Relaxed structures: TiNiGe

In TiNiGe, every Ti atom was replaced by Hf or Ta. Each began in the structure of TiNiGe, and the atoms and the lattice relaxed within its symmetry.

HfNiGe (Pnma), relaxed in LDA (Quantum ESPRESSO):
{"group": "Pnma", "cell": {"a": 6.39, "b": 3.795, "c": 7.171}, "sites": [["Ge", "4c", 0.2346, 0.75, 0.6153], ["Hf", "4c", 0.0187, 0.25, 0.8101], ["Ni", "4c", 0.1397, 0.25, 0.4377]]}

TaNiGe (Pnma), relaxed in LDA (Quantum ESPRESSO):
{"group": "Pnma", "cell": {"a": 6.165, "b": 3.721, "c": 7.05}, "sites": [["Ge", "4c", 0.2149, 0.75, 0.6119], ["Ni", "4c", 0.1652, 0.25, 0.4261], ["Ta", "4c", 0.0142, 0.25, 0.821]]}

HfNiGe (Pnma), held on the lattice of TiNiGe, relaxed in r2SCAN (VASP):
{"group": "Pnma", "cell": {"a": 6.231, "b": 3.725, "c": 7.097}, "sites": [["Ge", "4c", 0.234, 0.75, 0.616], ["Hf", "4c", 0.0201, 0.25, 0.812], ["Ni", "4c", 0.1421, 0.25, 0.4372]]}

HfNiGe (Pnma), held on the lattice of TiNiGe, relaxed in PBEsol (VASP):
{"group": "Pnma", "cell": {"a": 6.179, "b": 3.708, "c": 7.075}, "sites": [["Ge", "4c", 0.234, 0.75, 0.6167], ["Hf", "4c", 0.0209, 0.25, 0.8126], ["Ni", "4c", 0.1428, 0.25, 0.4374]]}

HfNiGe (Pnma), held on the lattice of TiNiGe, relaxed in LDA (Quantum ESPRESSO):
{"group": "Pnma", "cell": {"a": 6.12, "b": 3.669, "c": 7.006}, "sites": [["Ge", "4c", 0.234, 0.75, 0.6166], ["Hf", "4c", 0.021, 0.25, 0.8126], ["Ni", "4c", 0.1426, 0.25, 0.4374]]}
